Orthorhombic IrAg from first principles

IrAg was built from CoAg (Cmmm; itself made from Pt by substitution) by replacing Co by Ir.

Method
PBEsol: plane-wave DFT (VASP), gave the structure
LAK: meta-GGA DFT (VASP), at the PBEsol geometry

Computing times, on virtual CPUs of a shared server
Method | k-points | One run
PBEsol (VASP) | 15×15×8 | 29 s on 1 CPU
LAK (VASP) | 15×15×8 | 5 min on 1 CPU
One run is the wall time to compute the 2-atom cell from scratch, at fixed geometry with those k-points, plus any analysis of its bands, orbitals and charges, which differs between methods.

A machine-learned potential finds that this structure, once disturbed, distorts and gains at least 73 meV per atom. The density of states is a broadened average over interpolated bands, and can be 20% or more from the value at the Fermi level itself. The Fermi velocity is from interpolated bands, which at times puts it 10 to 20% too low.

Structure
The crystal is orthorhombic (Cmmm). Its primitive cell in JSON:
{"lattice_angstrom": [[1.3622, -2.335, 0.0], [1.3622, 2.335, 0.0], [0.0, 0.0, 4.8276]], "species": ["Ir", "Ag"], "fractional": [[0.0, 0.0, 0.0], [0.5, 0.5, 0.5]]}

Properties
Property | Method and value
Formation energy (eV/atom) | PBEsol gives 0.407
Volume per atom (Å³) | PBEsol gives 15.35
Density of states at E_F (states/eV per atom) | PBEsol gives 1.02, LAK gives 0.91
Mean Fermi velocity (10⁵ m/s) | PBEsol gives 4.0, LAK gives 4.2

It has no band gap in PBEsol, and the states at the Fermi level are mainly Ir d. The machine-learned potential SevenNet-l3i5 has no result, as it relaxes the parent to another structure.

Stability
In PBEsol it is unstable against its elements.